Cu2ZrWO6 (R-3)

This crystal was modelled from Li2ZrWO6 (R3; itself made from LiTaO3 by substitution) by replacing Li by Cu.

How was it computed?
The geometry is from PBEsol (VASP, 520 eV cutoff) under symmetry constraints. Single-point runs followed with LDA+U (GPAW; U = 5.0 eV on Cu 3d). Values from the machine-learned potential PET-MAD-S 1.6 follow a separate relaxation.

Computing times, on virtual CPUs of a shared server
Method | k-points | One run
PBEsol (VASP) | 6×6×6 | not given
LDA+U (GPAW) | 6×6×6 | 4.5 min on 2 CPUs
PET-MAD-S 1.6 | n/a | under 1 s on 1 CPU
One run is the wall time to compute the 10-atom cell from scratch, at fixed geometry with those k-points, plus any analysis of its bands, orbitals and charges, which differs between methods.

Spin-orbit coupling is left out of the properties listed below, though the crystal holds W.

Where are the atoms?
data_Cu2ZrWO6
_symmetry_space_group_name_H-M 'R-3'
_symmetry_Int_Tables_number 148
_cell_length_a 5.196
_cell_length_b 5.196
_cell_length_c 14.339
_cell_angle_alpha 90
_cell_angle_beta 90
_cell_angle_gamma 120
loop_
_atom_site_label
_atom_site_fract_x
_atom_site_fract_y
_atom_site_fract_z
Cu1 0 0 0.2463
O1 0.3832 0.0156 0.2535
Zr1 0 0 0.5
W1 0 0 0

Zr has 6 O at 2.11 Å; Cu has 3 O at 1.95 Å; W has 6 O at 1.94 Å.

What does the calculation predict?
Property | Method and value
Band gap (eV) | PBEsol gives 0.48, LDA+U gives 0.96
Formation energy (eV/atom) | PBEsol gives −1.973
Volume per atom (Å³) | PBEsol gives 11.17, PET-MAD-S 1.6 gives 11.20
Bulk modulus (GPa) | PET-MAD-S 1.6 gives 210
Harmonic-mean electron mass (m_e) | PBEsol gives 0.532

In PBEsol the gap is nearly direct; the valence edge is mainly Cu d; the conduction edge is mainly W d and Zr d.

What is known of its stability?
At 0 K, PET-MAD-S 1.6 finds no imaginary vibration in a supercell of 80 atoms.